Relaxed structures: Nb3Zn

In Nb3Zn, every Nb atom was replaced by Ta or W. Each began in the structure of Nb3Zn, and the atoms and the lattice relaxed within its symmetry.

Nb3Zn (Pm-3n), relaxed in PBEsol (our DFT code):
{"group": "Pm-3n", "cell": {"a": 5.107}, "sites": [["Nb", "6c", 0, 0.5, 0.25], ["Zn", "2a", 0, 0, 0]]}

Nb3Zn (Pm-3n), relaxed in BEEF-vdW (VASP):
{"group": "Pm-3n", "cell": {"a": 5.178}, "sites": [["Nb", "6c", 0, 0.5, 0.25], ["Zn", "2a", 0, 0, 0]]}

Nb3Zn (Pm-3n), relaxed in WC (Quantum ESPRESSO):
{"group": "Pm-3n", "cell": {"a": 5.111}, "sites": [["Nb", "6c", 0, 0.5, 0.25], ["Zn", "2a", 0, 0, 0]]}

Nb3Zn (Pm-3n), relaxed in HSEsol (our DFT code):
{"group": "Pm-3n", "cell": {"a": 5.096}, "sites": [["Nb", "6c", 0, 0.5, 0.25], ["Zn", "2a", 0, 0, 0]]}

Ta3Zn (Pm-3n), relaxed in BEEF-vdW (VASP):
{"group": "Pm-3n", "cell": {"a": 5.186}, "sites": [["Ta", "6c", 0, 0.5, 0.25], ["Zn", "2a", 0, 0, 0]]}

Ta3Zn (Pm-3n), relaxed in WC (Quantum ESPRESSO):
{"group": "Pm-3n", "cell": {"a": 5.117}, "sites": [["Ta", "6c", 0, 0.5, 0.25], ["Zn", "2a", 0, 0, 0]]}

Ta3Zn (Pm-3n), relaxed in HSEsol (our DFT code):
{"group": "Pm-3n", "cell": {"a": 5.113}, "sites": [["Ta", "6c", 0, 0.5, 0.25], ["Zn", "2a", 0, 0, 0]]}

W3Zn (Pm-3n), relaxed in PBEsol (our DFT code):
{"group": "Pm-3n", "cell": {"a": 4.933}, "sites": [["W", "6c", 0, 0.5, 0.25], ["Zn", "2a", 0, 0, 0]]}

W3Zn (Pm-3n), relaxed in BEEF-vdW (VASP):
{"group": "Pm-3n", "cell": {"a": 4.996}, "sites": [["W", "6c", 0, 0.5, 0.25], ["Zn", "2a", 0, 0, 0]]}

W3Zn (Pm-3n), relaxed in WC (Quantum ESPRESSO):
{"group": "Pm-3n", "cell": {"a": 4.942}, "sites": [["W", "6c", 0, 0.5, 0.25], ["Zn", "2a", 0, 0, 0]]}

W3Zn (Pm-3n), relaxed in r2SCAN (our DFT code):
{"group": "Pm-3n", "cell": {"a": 4.953}, "sites": [["W", "6c", 0, 0.5, 0.25], ["Zn", "2a", 0, 0, 0]]}

W3Zn (Pm-3n), relaxed in HSE06 (our DFT code):
{"group": "Pm-3n", "cell": {"a": 4.951}, "sites": [["W", "6c", 0, 0.5, 0.25], ["Zn", "2a", 0, 0, 0]]}

W3Zn (Pm-3n), relaxed in HSEsol (our DFT code):
{"group": "Pm-3n", "cell": {"a": 4.918}, "sites": [["W", "6c", 0, 0.5, 0.25], ["Zn", "2a", 0, 0, 0]]}

W3Zn (Pm-3n), held on the lattice of Nb3Zn, relaxed in PBEsol (our DFT code):
{"group": "Pm-3n", "cell": {"a": 5.107}, "sites": [["W", "6c", 0, 0.5, 0.25], ["Zn", "2a", 0, 0, 0]]}

W3Zn (Pm-3n), held on the lattice of Nb3Zn, relaxed in BEEF-vdW (VASP):
{"group": "Pm-3n", "cell": {"a": 5.178}, "sites": [["W", "6c", 0, 0.5, 0.25], ["Zn", "2a", 0, 0, 0]]}

W3Zn (Pm-3n), held on the lattice of Nb3Zn, relaxed in WC (Quantum ESPRESSO):
{"group": "Pm-3n", "cell": {"a": 5.111}, "sites": [["W", "6c", 0, 0.5, 0.25], ["Zn", "2a", 0, 0, 0]]}

W3Zn (Pm-3n), held on the lattice of Nb3Zn, relaxed in r2SCAN (our DFT code):
{"group": "Pm-3n", "cell": {"a": 5.149}, "sites": [["W", "6c", 0, 0.5, 0.25], ["Zn", "2a", 0, 0, 0]]}

W3Zn (Pm-3n), held on the lattice of Nb3Zn, relaxed in HSE06 (our DFT code):
{"group": "Pm-3n", "cell": {"a": 5.136}, "sites": [["W", "6c", 0, 0.5, 0.25], ["Zn", "2a", 0, 0, 0]]}

W3Zn (Pm-3n), held on the lattice of Nb3Zn, relaxed in HSEsol (our DFT code):
{"group": "Pm-3n", "cell": {"a": 5.096}, "sites": [["W", "6c", 0, 0.5, 0.25], ["Zn", "2a", 0, 0, 0]]}
